Relaxed structures: Ca2CoPtN

One point defect at a time was put into Ca2CoPtN: N vacancy; Co vacancy; Co-on-Pt antisite. The perfect cell has 30 atoms. Its lattice was held, and the atoms relaxed.

A neutral N vacancy in Ca2CoPtN (P4/mmm), 30-atom cell, spin-polarized, relaxed in r2SCAN (doubtful):
{"group": "I4/mmm", "cell": {"a": 7.053, "c": 20.732}, "sites": [["Ca", "8h", 0.2419, 0.2419, 0], ["Ca", "16m", 0.2492, 0.2492, 0.3336], ["Co", "4e", 0, 0, 0.0861], ["Co", "4e", 0, 0, 0.2536], ["Co", "4e", 0, 0, 0.4251], ["N", "2a", 0, 0, 0], ["N", "4e", 0, 0, 0.1693], ["N", "4e", 0, 0, 0.3378], ["Pt", "4d", 0, 0.5, 0.25], ["Pt", "8g", 0, 0.5, 0.0807]]}

A neutral N vacancy in Ca2CoPtN (P4/mmm), 30-atom cell, spin-polarized, relaxed in PBEsol:
{"group": "I4/mmm", "cell": {"a": 6.979, "c": 20.672}, "sites": [["Ca", "8h", 0.2467, 0.2467, 0], ["Ca", "16m", 0.2491, 0.2491, 0.1666], ["Co", "4e", 0, 0, 0.0838], ["Co", "4e", 0, 0, 0.2521], ["Co", "4e", 0, 0, 0.4198], ["N", "2a", 0, 0, 0], ["N", "4e", 0, 0, 0.168], ["N", "4e", 0, 0, 0.3358], ["Pt", "4d", 0, 0.5, 0.25], ["Pt", "8g", 0, 0.5, 0.0812]]}

A neutral Co vacancy in Ca2CoPtN (P4/mmm), 30-atom cell, spin-polarized, relaxed in r2SCAN (doubtful):
{"group": "I4/mmm", "cell": {"a": 7.053, "c": 20.732}, "sites": [["Ca", "8f", 0.25, 0.25, 0.25], ["Ca", "16m", 0.245, 0.245, 0.0816], ["Co", "2b", 0, 0, 0.5], ["Co", "4e", 0, 0, 0.1639], ["Co", "4e", 0, 0, 0.3351], ["N", "4e", 0, 0, 0.0813], ["N", "4e", 0, 0, 0.2507], ["N", "4e", 0, 0, 0.4177], ["Pt", "4c", 0, 0.5, 0], ["Pt", "8g", 0, 0.5, 0.165]]}

A neutral Co vacancy in Ca2CoPtN (P4/mmm), 30-atom cell, spin-polarized, relaxed in PBEsol (doubtful):
{"group": "I4/mmm", "cell": {"a": 6.979, "c": 20.672}, "sites": [["Ca", "8f", 0.25, 0.25, 0.25], ["Ca", "16m", 0.2454, 0.2454, 0.0828], ["Co", "2b", 0, 0, 0.5], ["Co", "4e", 0, 0, 0.168], ["Co", "4e", 0, 0, 0.3342], ["N", "4e", 0, 0, 0.0857], ["N", "4e", 0, 0, 0.2515], ["N", "4e", 0, 0, 0.4171], ["Pt", "4c", 0, 0.5, 0], ["Pt", "8g", 0, 0.5, 0.1661]]}

A neutral Co-on-Pt antisite in Ca2CoPtN (P4/mmm), 30-atom cell, spin-polarized, relaxed in r2SCAN (doubtful):
{"group": "I4/mmm", "cell": {"a": 7.053, "c": 20.732}, "sites": [["Ca", "8f", 0.25, 0.25, 0.25], ["Ca", "16m", 0.2455, 0.2455, 0.0844], ["Co", "2b", 0, 0, 0.5], ["Co", "4c", 0, 0.5, 0], ["Co", "8g", 0, 0.5, 0.1655], ["N", "4d", 0, 0.5, 0.25], ["N", "8g", 0, 0.5, 0.0825], ["Pt", "2a", 0, 0, 0], ["Pt", "4e", 0, 0, 0.1682], ["Pt", "4e", 0, 0, 0.3366]]}

A neutral Co-on-Pt antisite in Ca2CoPtN (P4/mmm), 30-atom cell, spin-polarized, relaxed in PBEsol:
{"group": "I4/mmm", "cell": {"a": 6.979, "c": 20.672}, "sites": [["Ca", "8f", 0.25, 0.25, 0.25], ["Ca", "16m", 0.2468, 0.2468, 0.0846], ["Co", "2b", 0, 0, 0.5], ["Co", "4c", 0, 0.5, 0], ["Co", "8g", 0, 0.5, 0.1666], ["N", "4d", 0, 0.5, 0.25], ["N", "8g", 0, 0.5, 0.0833], ["Pt", "2a", 0, 0, 0], ["Pt", "4e", 0, 0, 0.1684], ["Pt", "4e", 0, 0, 0.3362]]}
